Relaxed structures: Cu5Al

Films of Cu5Al with (10-10) faces were cut to different thicknesses. Each has the bulk's composition, and bare surfaces. Indices refer to the conventional cell of the ordered crystal (P-62m). On the hexagonal axes of the simpler crystal in which Al and Cu aren't told apart, (10-10) is of the type {11-20}. The in-plane lattice was held at the bulk's, and all atoms relaxed.

Cu5Al (P-62m), relaxed in r2SCAN+D4:
{"group": "P-62m", "cell": {"a": 4.412, "c": 4.16}, "sites": [["Al", "1a", 0, 0, 0], ["Cu", "2c", "1/3", "2/3", 0], ["Cu", "3g", 0, 0.6648, 0.5]]}

The (10-10) surface of Cu5Al (P-62m), 3.8 Å film, relaxed in r2SCAN:
6
Lattice="4.4312 0 0 0 4.1793 0 0 0 15.5675" pbc="T T F"
Cu 4.394 0 6.574
Cu 2.988 2.09 6.576
Al 2.207 0 7.784
Cu 0.753 2.09 7.784
Cu 4.394 0 8.993
Cu 2.988 2.09 8.992

The (10-10) surface of Cu5Al (P-62m), 3.8 Å film, relaxed in PBEsol:
6
Lattice="4.4179 0 0 0 4.1649 0 0 0 15.5675" pbc="T T F"
Cu 4.384 0 6.573
Cu 2.978 2.082 6.575
Al 2.199 0 7.784
Cu 0.748 2.082 7.784
Cu 4.384 0 8.995
Cu 2.978 2.082 8.992

The (10-10) surface of Cu5Al (P-62m), 3.8 Å film, relaxed in r2SCAN+D4:
6
Lattice="4.4117 0 0 0 4.1603 0 0 0 15.5675" pbc="T T F"
Cu 4.384 0 6.567
Cu 2.966 2.08 6.569
Al 2.203 0 7.784
Cu 0.743 2.08 7.784
Cu 4.384 0 9
Cu 2.966 2.08 8.998

The (10-10) surface of Cu5Al (P-62m), 7.6 Å film, relaxed in r2SCAN:
12
Lattice="4.4312 0 0 0 4.1793 0 0 0 19.3907" pbc="T T F"
Cu 4.393 0 6.597
Cu 2.987 2.09 6.588
Al 2.212 0 7.714
Cu 0.738 2.09 7.723
Cu 0.016 0 9.1
Cu 2.948 2.09 9.094
Cu 2.231 0 10.29
Cu 0.733 2.09 10.296
Al 4.428 0 11.677
Cu 2.954 2.09 11.668
Cu 2.177 0 12.794
Cu 0.771 2.09 12.802

The (10-10) surface of Cu5Al (P-62m), 7.6 Å film, relaxed in PBEsol:
12
Lattice="4.4179 0 0 0 4.1649 0 0 0 19.3907" pbc="T T F"
Cu 4.382 0 6.6
Cu 2.978 2.082 6.598
Al 2.204 0 7.72
Cu 0.734 2.082 7.73
Cu 0.013 0 9.101
Cu 2.943 2.082 9.101
Cu 2.222 0 10.29
Cu 0.734 2.082 10.289
Al 4.413 0 11.671
Cu 2.943 2.082 11.661
Cu 2.173 0 12.791
Cu 0.769 2.082 12.793

The (10-10) surface of Cu5Al (P-62m), 7.6 Å film, relaxed in r2SCAN+D4:
12
Lattice="4.4117 0 0 0 4.1603 0 0 0 19.3907" pbc="T T F"
Cu 4.381 0 6.595
Cu 2.967 2.08 6.586
Al 2.207 0 7.72
Cu 0.73 2.08 7.73
Cu 0.017 0 9.101
Cu 2.933 2.08 9.094
Cu 2.223 0 10.29
Cu 0.728 2.08 10.296
Al 0.001 0 11.67
Cu 2.936 2.08 11.66
Cu 2.175 0 12.796
Cu 0.761 2.08 12.805

The (10-10) surface of Cu5Al (P-62m), 11.5 Å film, relaxed in r2SCAN:
18
Lattice="4.4312 0 0 0 4.1793 0 0 0 23.214" pbc="T T F"
Cu 4.386 0 6.588
Cu 2.988 2.09 6.587
Al 2.2 0 7.711
Cu 0.743 2.09 7.711
Cu 0.015 0 9.065
Cu 2.95 2.09 9.074
Cu 2.236 0 10.308
Cu 0.733 2.09 10.309
Al 0.019 0 11.607
Cu 2.932 2.09 11.607
Cu 2.236 0 12.906
Cu 0.733 2.09 12.905
Cu 0.015 0 14.149
Cu 2.95 2.09 14.14
Al 2.2 0 15.503
Cu 0.743 2.09 15.503
Cu 4.386 0 16.626
Cu 2.988 2.09 16.627

The (10-10) surface of Cu5Al (P-62m), 11.5 Å film, relaxed in PBEsol:
18
Lattice="4.4179 0 0 0 4.1649 0 0 0 23.214" pbc="T T F"
Cu 4.377 0 6.594
Cu 2.979 2.082 6.599
Al 2.193 0 7.721
Cu 0.738 2.082 7.724
Cu 0.014 0 9.072
Cu 2.944 2.082 9.086
Cu 2.227 0 10.312
Cu 0.732 2.082 10.31
Al 0.017 0 11.607
Cu 2.92 2.082 11.607
Cu 2.227 0 12.902
Cu 0.732 2.082 12.903
Cu 0.014 0 14.142
Cu 2.944 2.082 14.128
Al 2.193 0 15.493
Cu 0.738 2.082 15.49
Cu 4.377 0 16.62
Cu 2.979 2.082 16.615

The (10-10) surface of Cu5Al (P-62m), 11.5 Å film, relaxed in r2SCAN+D4:
18
Lattice="4.4117 0 0 0 4.1603 0 0 0 23.214" pbc="T T F"
Cu 4.374 0 6.594
Cu 2.969 2.08 6.593
Al 2.194 0 7.726
Cu 0.735 2.08 7.728
Cu 0.015 0 9.074
Cu 2.936 2.08 9.084
Cu 2.225 0 10.314
Cu 0.729 2.08 10.316
Al 0.018 0 11.607
Cu 2.919 2.08 11.607
Cu 2.225 0 12.9
Cu 0.729 2.08 12.898
Cu 0.015 0 14.14
Cu 2.936 2.08 14.13
Al 2.194 0 15.488
Cu 0.735 2.08 15.486
Cu 4.374 0 16.62
Cu 2.969 2.08 16.621

The (10-10) surface of Cu5Al (P-62m), 15.3 Å film, relaxed in r2SCAN:
24
Lattice="4.4312 0 0 0 4.1793 0 0 0 27.0372" pbc="T T F"
Cu 4.387 0 6.58
Cu 2.994 2.09 6.583
Al 2.202 0 7.704
Cu 0.747 2.09 7.716
Cu 0.011 0 9.062
Cu 2.951 2.09 9.066
Cu 2.228 0 10.289
Cu 0.735 2.09 10.307
Al 0.009 0 11.607
Cu 2.937 2.09 11.599
Cu 2.227 0 12.866
Cu 0.728 2.09 12.887
Cu 0.011 0 14.171
Cu 2.944 2.09 14.15
Al 2.224 0 15.43
Cu 0.721 2.09 15.439
Cu 0.012 0 16.748
Cu 2.95 2.09 16.731
Cu 2.226 0 17.976
Cu 0.736 2.09 17.971
Al 4.418 0 19.333
Cu 2.963 2.09 19.321
Cu 2.172 0 20.457
Cu 0.779 2.09 20.454

The (10-10) surface of Cu5Al (P-62m), 15.3 Å film, relaxed in PBEsol:
24
Lattice="4.4179 0 0 0 4.1649 0 0 0 27.0372" pbc="T T F"
Cu 4.378 0 6.592
Cu 2.985 2.082 6.6
Al 2.197 0 7.718
Cu 0.742 2.082 7.734
Cu 0.011 0 9.072
Cu 2.945 2.082 9.083
Cu 2.221 0 10.298
Cu 0.733 2.082 10.313
Al 0.007 0 11.611
Cu 2.924 2.082 11.605
Cu 2.219 0 12.868
Cu 0.727 2.082 12.89
Cu 2.936 2.082 14.147
Cu 0.01 0 14.169
Al 2.216 0 15.426
Cu 0.715 2.082 15.432
Cu 0.012 0 16.739
Cu 2.942 2.082 16.724
Cu 2.22 0 17.965
Cu 0.736 2.082 17.954
Al 4.406 0 19.32
Cu 2.951 2.082 19.303
Cu 2.169 0 20.446
Cu 0.776 2.082 20.437

The (10-10) surface of Cu5Al (P-62m), 15.3 Å film, relaxed in r2SCAN+D4:
24
Lattice="4.4117 0 0 0 4.1603 0 0 0 27.0372" pbc="T T F"
Cu 4.376 0 6.593
Cu 2.976 2.08 6.596
Al 2.198 0 7.725
Cu 0.74 2.08 7.74
Cu 0.012 0 9.078
Cu 2.937 2.08 9.084
Cu 2.218 0 10.304
Cu 0.73 2.08 10.321
Al 0.008 0 11.615
Cu 2.923 2.08 11.607
Cu 2.216 0 12.869
Cu 0.725 2.08 12.89
Cu 2.931 2.08 14.147
Cu 0.01 0 14.168
Al 2.214 0 15.423
Cu 0.717 2.08 15.43
Cu 0.012 0 16.733
Cu 2.936 2.08 16.716
Cu 2.218 0 17.959
Cu 0.731 2.08 17.953
Al 4.404 0 19.312
Cu 2.946 2.08 19.297
Cu 2.17 0 20.444
Cu 0.77 2.08 20.441
